InB2N3 (Fmm2)

This crystal was modelled from AlB2N3 (Fmm2; itself made from BN by substitution) by replacing Al by In.

We optimised the atoms and lattice with plane-wave rev-vdW-DF2 in VASP, keeping the symmetry. We then ran the hybrid PBE0@PBE (GPAW) on the result.

Computing times, on virtual CPUs of a shared server
Method | k-points | One run
rev-vdW-DF2 (VASP) | 11×11×11 | not given
PBE0@PBE (GPAW) | 6×6×6 | 17 min on 4 CPUs
One run is the wall time to compute the 6-atom cell from scratch, at fixed geometry with those k-points, plus any analysis of its bands, orbitals and charges, which differs between methods.

A machine-learned potential finds that this structure, once disturbed, distorts and gains at least 89 meV per atom. In rev-vdW-DF2, the valence edge lies off the points of symmetry and was only roughly located, which at times puts the hole mass 10% or more off.

Property | Method and value
Band gap (eV) | rev-vdW-DF2 gives 2.06, PBE0@PBE gives 3.92
Formation energy (eV/atom) | rev-vdW-DF2 gives −0.616
Volume per atom (Å³) | rev-vdW-DF2 gives 10.97
Harmonic-mean electron mass (m_e) | rev-vdW-DF2 gives 0.415
Harmonic-mean hole mass (m_e) | rev-vdW-DF2 gives 1.10

In rev-vdW-DF2 the gap is indirect; the valence edge is mainly N p; the conduction edge is mainly B p.

The crystal is orthorhombic (Fmm2). Its primitive cell in POSCAR format:
InB2N3
1.0
0 4.256 2.449
3.1579 0 2.449
3.1579 4.256 0
B N In
2 3 1
Direct
0.0011 0.6642 0.3358
0.6642 0.0011 0.9989
0.7494 0.3335 0.6665
0.9166 0.9166 0.0834
0.3335 0.7494 0.2506
0.3353 0.3353 0.6647

In has 3 N at 2.04 to 2.05 Å; B has 3 N at 1.47 to 1.49 Å.